Relaxed structures: CaRuO4

One point defect at a time was put into CaRuO4: Ca interstitial; H interstitial. The perfect cell has 48 atoms. Its lattice was held, and the atoms relaxed.

A neutral Ca interstitial in CaRuO4 (I41/amd), 48-atom cell, spin-polarized, relaxed in HSE06:
49
Lattice="7.393 0 -6.5254 7.393 0 6.5254 0 -7.393 -6.5254" pbc="T T T"
O 7.295 -5.937 -11.071
Ru 7.034 -7.187 -9.863
O 5.823 -7.317 -8.621
Ca 11.057 -7.372 -8.181
Ru 7.446 -3.705 -8.147
O 10.92 -5.056 -7.516
O 7.462 -5.069 -7.044
O 7.351 -2.375 -7.021
Ca 14.745 -7.373 -6.515
Ru 11.047 -3.671 -6.488
O 5.191 -7.324 -6.074
O 12.34 -7.345 -6.064
O 4.928 -3.799 -5.445
O 12.408 -3.745 -5.387
O 9.696 -3.527 -5.337
Ca 7.145 -3.806 -4.954
Ru 3.977 -7.188 -4.834
O 7.074 -1.281 -4.494
O 7.431 -6.026 -4.321
Ca 9.203 -1.601 -4.082
O 10.977 -6.026 -3.848
O 3.65 -1.384 -3.839
O 11.333 -1.28 -3.674
O 3.718 -5.938 -3.625
Ca 3.675 -3.665 -3.262
Ca 11.262 -3.805 -3.217
O 5.999 -3.749 -2.783
O 8.71 -3.529 -2.832
O 13.479 -3.795 -2.726
O 1.389 -3.659 -2.734
O 8.59 -0.192 -2.378
O 6.068 -7.343 -2.105
Ru 7.359 -3.672 -1.682
Ca 3.585 -0.033 -1.483
O 11.053 -2.374 -1.15
O 10.947 -5.069 -1.125
O 3.736 -2.365 -1.116
O 7.491 -5.056 -0.652
O 7.275 -2.365 -0.531
Ca 7.429 -0.034 -0.164
Ru 10.961 -3.704 -0.023
O 9.683 -0.068 0.456
O 2.421 -0.195 0.734
O 9.626 -3.65 1.09
Ca 7.34 -3.665 1.616
Ru 11.015 -0.015 1.607
O 7.367 -1.385 2.197
Ru 7.392 -0.015 3.273
O 8.724 -0.07 4.424

A neutral Ca interstitial in CaRuO4 (I41/amd), 48-atom cell, spin-polarized, relaxed in PBEsol:
49
Lattice="7.345 0 -6.4707 7.345 0 6.4707 0 -7.345 -6.4707" pbc="T T T"
O 7.274 -5.886 -10.957
Ru 7.051 -7.152 -9.75
O 5.821 -7.305 -8.51
Ca 10.979 -7.323 -8.106
Ru 7.402 -3.658 -8.07
O 10.833 -5.052 -7.509
O 7.404 -5.056 -6.978
O 7.342 -2.332 -6.901
Ca 14.657 -7.322 -6.468
Ru 10.979 -3.663 -6.454
O 5.122 -7.305 -6.062
O 12.307 -7.278 -6.025
O 4.917 -3.723 -5.386
O 12.338 -3.758 -5.315
O 9.642 -3.528 -5.25
Ca 7.118 -3.803 -4.906
Ru 3.891 -7.151 -4.825
O 7.371 -6.003 -4.358
O 6.997 -1.277 -4.434
Ca 9.145 -1.619 -4.05
O 10.917 -6.005 -3.742
O 3.658 -1.371 -3.747
O 11.292 -1.274 -3.665
O 3.669 -5.887 -3.615
Ca 11.17 -3.803 -3.197
Ca 3.658 -3.624 -3.24
O 5.949 -3.757 -2.785
O 1.386 -3.61 -2.751
O 8.649 -3.529 -2.848
O 13.371 -3.725 -2.714
O 8.61 -0.176 -2.333
O 5.981 -7.276 -2.073
Ru 7.309 -3.663 -1.648
Ca 3.567 -0.024 -1.542
O 10.947 -2.332 -1.201
O 10.885 -5.057 -1.123
O 3.708 -2.317 -1.115
O 7.452 -5.05 -0.59
O 7.235 -2.317 -0.515
Ca 7.374 -0.024 -0.093
Ru 10.886 -3.658 -0.032
O 9.616 -0.079 0.451
O 2.329 -0.174 0.704
O 9.557 -3.609 1.119
Ca 7.285 -3.624 1.607
Ru 10.969 -0.017 1.594
O 7.281 -1.372 2.119
Ru 7.318 -0.017 3.245
O 8.67 -0.077 4.391

A neutral Ca interstitial in CaRuO4 (I41/amd), 48-atom cell, spin-polarized, relaxed in r2SCAN:
49
Lattice="7.3638 0 -6.5133 7.3638 0 6.5133 0 -7.3638 -6.5133" pbc="T T T"
O 7.302 -5.912 -11.046
Ru 7.034 -7.167 -9.829
O 5.817 -7.302 -8.573
Ca 11 -7.342 -8.16
Ru 7.415 -3.678 -8.132
O 10.841 -5.049 -7.545
O 7.45 -5.058 -7.025
O 7.311 -2.34 -6.988
Ca 14.698 -7.343 -6.509
Ru 10.995 -3.667 -6.485
O 5.155 -7.303 -6.094
O 12.325 -7.278 -6.057
O 4.924 -3.788 -5.418
O 12.364 -3.774 -5.371
O 9.636 -3.52 -5.318
Ca 7.134 -3.783 -4.943
Ru 3.935 -7.165 -4.84
O 7.017 -1.301 -4.471
O 7.412 -6 -4.359
Ca 9.167 -1.594 -4.077
O 10.923 -6.001 -3.795
O 3.679 -1.378 -3.793
O 11.317 -1.299 -3.683
O 3.669 -5.911 -3.623
Ca 3.662 -3.646 -3.255
Ca 11.2 -3.783 -3.212
O 5.97 -3.775 -2.782
O 1.384 -3.604 -2.761
O 8.699 -3.52 -2.835
O 13.41 -3.791 -2.736
O 8.599 -0.191 -2.345
O 6.01 -7.277 -2.097
Ru 7.339 -3.667 -1.669
Ca 3.572 -0.029 -1.515
O 11.024 -2.34 -1.168
O 10.885 -5.059 -1.128
O 3.733 -2.342 -1.125
O 7.492 -5.05 -0.609
O 7.237 -2.342 -0.517
Ca 7.399 -0.028 -0.129
Ru 10.92 -3.677 -0.023
O 9.645 -0.091 0.461
O 2.371 -0.192 0.702
O 9.586 -3.603 1.118
Ca 7.308 -3.647 1.614
Ru 10.992 -0.011 1.612
O 7.291 -1.379 2.153
Ru 7.342 -0.011 3.259
O 8.689 -0.09 4.411

A neutral Ca interstitial in CaRuO4 (I41/amd), 48-atom cell, spin-polarized, relaxed in r2SCAN+rVV10:
49
Lattice="7.3218 0 -6.4934 7.3218 0 6.4934 0 -7.3218 -6.4934" pbc="T T T"
O 7.323 -5.879 -11.013
Ru 6.999 -7.119 -9.798
O 5.78 -7.213 -8.541
Ca 10.929 -7.301 -8.131
Ru 7.369 -3.653 -8.108
O 10.742 -5.022 -7.537
O 7.457 -5.029 -7.003
O 7.196 -2.32 -6.966
Ca 14.622 -7.301 -6.491
Ru 10.931 -3.651 -6.467
O 5.126 -7.212 -6.083
O 12.27 -7.179 -6.03
O 4.896 -3.837 -5.391
O 12.292 -3.804 -5.352
O 9.564 -3.491 -5.313
Ca 7.099 -3.761 -4.929
Ru 3.91 -7.12 -4.824
O 7.425 -5.967 -4.36
O 6.96 -1.305 -4.446
Ca 9.115 -1.581 -4.065
O 10.804 -5.966 -3.77
O 3.715 -1.372 -3.772
O 11.27 -1.306 -3.684
O 3.583 -5.878 -3.612
Ca 11.132 -3.761 -3.2
Ca 3.642 -3.626 -3.242
O 5.938 -3.804 -2.778
O 1.377 -3.514 -2.753
O 8.666 -3.491 -2.817
O 13.335 -3.836 -2.739
O 8.551 -0.207 -2.318
O 5.959 -7.177 -2.101
Ru 7.3 -3.651 -1.662
Ca 3.547 -0.025 -1.512
O 11.035 -2.32 -1.163
O 10.774 -5.028 -1.127
O 3.757 -2.326 -1.119
O 7.49 -5.022 -0.594
O 7.151 -2.326 -0.517
Ca 7.36 -0.025 -0.124
Ru 10.862 -3.653 -0.021
O 9.597 -0.142 0.46
O 2.357 -0.206 0.681
O 9.532 -3.514 1.117
Ca 7.267 -3.626 1.606
Ru 10.937 -0.01 1.613
O 7.191 -1.371 2.135
Ru 7.292 -0.01 3.244
O 8.632 -0.143 4.397

A neutral H interstitial in CaRuO4 (I41/amd), 48-atom cell, spin-polarized, relaxed in HSE06:
49
Lattice="7.393 0 -6.5254 7.393 0 6.5254 0 -7.393 -6.5254" pbc="T T T"
O 7.387 -6.043 -10.899
Ru 7.394 -7.383 -9.773
O 8.714 -7.332 -8.615
Ca 11.047 -7.366 -8.148
Ru 7.392 -3.701 -8.148
O 11.134 -5.053 -7.567
O 3.724 -5.035 -7.624
O 7.352 -5.061 -7.045
O 7.403 -2.354 -7.03
Ru 11.085 -3.672 -6.496
O 9.782 -7.376 -6.008
O 5.038 -3.673 -5.415
O 9.713 -3.715 -5.403
Ru 3.809 -7.198 -4.954
Ca 7.37 -3.73 -4.892
O 7.351 -6.07 -4.384
H 9.732 -1.498 -4.259
O 7.571 -1.374 -4.326
O 10.639 -1.337 -3.939
O 11.111 -6.043 -3.765
O 3.664 -1.361 -3.776
O 3.721 -6.01 -3.676
Ca 3.698 -3.684 -3.236
Ca 11.109 -3.734 -3.243
O 6.05 -3.684 -2.767
O 1.356 -3.723 -2.73
O 8.758 -3.747 -2.741
O 13.436 -3.669 -2.746
O 8.708 -7.389 -2.154
O 6.007 -0.061 -2.199
Ru 7.394 -3.718 -1.64
Ca 3.642 -0.012 -1.592
O 3.679 -2.36 -1.128
O 11.078 -2.333 -1.147
O 7.342 -5.073 -0.533
O 7.415 -2.361 -0.536
Ru 11.078 -3.665 -0.004
Ca 0.117 -0.015 0.03
Ca 7.438 -0.018 0.008
O 2.364 -0.027 0.487
O 5.129 -0.05 0.466
O 12.501 -0.044 0.565
O 9.718 -3.698 1.094
O 5.034 -3.634 1.161
Ca 7.383 -3.704 1.63
Ru 11.127 -0.003 1.645
O 7.445 -1.37 2.116
Ru 7.363 -0.036 3.254
O 5.966 -0.118 4.296

A neutral H interstitial in CaRuO4 (I41/amd), 48-atom cell, spin-polarized, relaxed in PBEsol:
49
Lattice="7.345 0 -6.4707 7.345 0 6.4707 0 -7.345 -6.4707" pbc="T T T"
O 7.305 -5.986 -10.846
Ru 7.35 -7.316 -9.685
O 8.68 -7.23 -8.514
Ca 10.987 -7.335 -8.074
Ru 7.336 -3.672 -8.081
O 3.715 -5.024 -7.6
O 11.099 -5.045 -7.543
O 7.26 -5.04 -6.966
O 7.376 -2.319 -6.945
Ru 11.013 -3.658 -6.453
O 9.711 -7.309 -5.979
O 9.631 -3.744 -5.352
O 5.025 -3.623 -5.353
Ru 3.786 -7.202 -4.898
Ca 7.326 -3.691 -4.852
O 7.298 -6.002 -4.364
O 7.635 -1.37 -4.29
H 9.524 -1.464 -4.193
O 10.473 -1.349 -3.884
O 11.073 -5.984 -3.717
O 3.62 -1.367 -3.715
O 3.755 -5.973 -3.645
Ca 3.671 -3.665 -3.217
Ca 11.023 -3.69 -3.228
O 5.994 -3.622 -2.771
O 1.356 -3.727 -2.732
O 8.714 -3.736 -2.744
O 13.326 -3.609 -2.748
O 5.955 -0.1 -2.155
O 8.686 -7.302 -2.111
Ru 7.343 -3.682 -1.626
Ca 3.633 -0.013 -1.578
O 3.624 -2.338 -1.154
O 10.986 -2.311 -1.162
O 7.274 -5.048 -0.509
O 7.392 -2.318 -0.506
Ru 11.006 -3.657 -0.007
Ca 0.108 -0.011 0.022
Ca 7.4 -0.008 0.014
O 5.109 -0.079 0.446
O 2.342 -0.067 0.477
O 12.443 -0.081 0.535
O 9.641 -3.698 1.114
O 5.015 -3.582 1.165
Ca 7.334 -3.672 1.615
Ru 11.065 -0.006 1.634
O 7.426 -1.367 2.084
Ru 7.326 -0.024 3.234
O 5.935 -0.132 4.311

A neutral H interstitial in CaRuO4 (I41/amd), 48-atom cell, spin-polarized, relaxed in r2SCAN:
49
Lattice="7.3638 0 -6.5133 7.3638 0 6.5133 0 -7.3638 -6.5133" pbc="T T T"
O 7.325 -6.006 -10.903
Ru 7.362 -7.347 -9.755
O 8.695 -7.266 -8.592
Ca 11.014 -7.345 -8.134
Ru 7.359 -3.687 -8.134
O 3.725 -5.034 -7.629
O 11.121 -5.048 -7.572
O 7.289 -5.053 -7.018
O 7.399 -2.333 -7.001
Ru 11.041 -3.656 -6.491
O 9.73 -7.322 -6.011
O 9.663 -3.73 -5.384
O 5.031 -3.639 -5.392
Ru 3.803 -7.188 -4.941
Ca 7.342 -3.709 -4.885
O 7.298 -6.027 -4.384
O 7.567 -1.381 -4.325
H 9.642 -1.485 -4.222
O 10.559 -1.343 -3.904
O 3.628 -1.365 -3.756
O 3.751 -5.985 -3.658
O 11.099 -6.001 -3.75
Ca 3.681 -3.672 -3.236
Ca 11.059 -3.702 -3.245
O 8.734 -3.747 -2.755
O 6.01 -3.639 -2.775
O 13.366 -3.627 -2.756
O 1.361 -3.739 -2.74
O 5.972 -0.082 -2.173
O 8.7 -7.325 -2.136
Ru 7.363 -3.697 -1.638
Ca 3.638 -0.011 -1.593
O 11.009 -2.315 -1.156
O 3.635 -2.339 -1.15
O 7.291 -5.061 -0.519
O 7.413 -2.332 -0.521
Ru 11.032 -3.66 -0.004
Ca 0.101 -0.014 0.02
Ca 7.414 -0.013 0.006
O 5.122 -0.077 0.448
O 12.463 -0.073 0.539
O 2.344 -0.048 0.491
O 9.669 -3.712 1.114
O 5.027 -3.583 1.166
Ca 7.353 -3.687 1.625
Ru 11.086 -0.001 1.639
O 7.449 -1.375 2.104
Ru 7.342 -0.033 3.252
O 5.95 -0.148 4.325

A neutral H interstitial in CaRuO4 (I41/amd), 48-atom cell, spin-polarized, relaxed in r2SCAN+rVV10:
49
Lattice="7.3218 0 -6.4934 7.3218 0 6.4934 0 -7.3218 -6.4934" pbc="T T T"
O 7.241 -5.968 -10.877
Ru 7.316 -7.303 -9.725
O 8.65 -7.187 -8.568
Ca 10.955 -7.305 -8.111
Ru 7.316 -3.667 -8.11
O 3.743 -5.013 -7.608
O 11.099 -5.023 -7.552
O 7.205 -5.03 -6.994
O 7.395 -2.316 -6.977
O 9.671 -7.24 -5.997
O 9.604 -3.746 -5.366
O 5.006 -3.581 -5.371
Ru 11.025 -7.32 -4.86
Ru 3.792 -7.159 -4.924
Ca 7.299 -3.685 -4.87
O 7.214 -5.987 -4.373
O 7.559 -1.377 -4.309
H 9.552 -1.465 -4.192
O 10.477 -1.339 -3.884
O 11.078 -5.957 -3.738
O 3.569 -1.359 -3.744
O 3.769 -5.951 -3.645
Ca 3.659 -3.653 -3.23
Ca 10.995 -3.671 -3.239
O 8.689 -3.764 -2.75
O 5.97 -3.578 -2.769
O 13.285 -3.568 -2.752
O 1.356 -3.761 -2.735
O 5.933 -0.12 -2.16
O 8.657 -7.237 -2.126
Ru 7.321 -3.675 -1.634
Ca 3.619 -0.011 -1.589
O 3.573 -2.322 -1.155
O 10.909 -2.297 -1.154
O 7.209 -5.035 -0.515
O 7.412 -2.313 -0.517
Ru 3.656 -3.634 0.02
Ru 10.968 -3.642 -0.005
Ca 0.096 -0.012 0.018
Ca 7.374 -0.012 0.006
O 5.1 -0.129 0.442
O 12.397 -0.113 0.532
O 2.328 -0.024 0.492
O 9.609 -3.731 1.116
O 5.003 -3.519 1.162
Ca 7.31 -3.665 1.619
O 7.453 -1.371 2.098
Ru 7.303 -0.031 3.243
O 5.917 -0.189 4.319
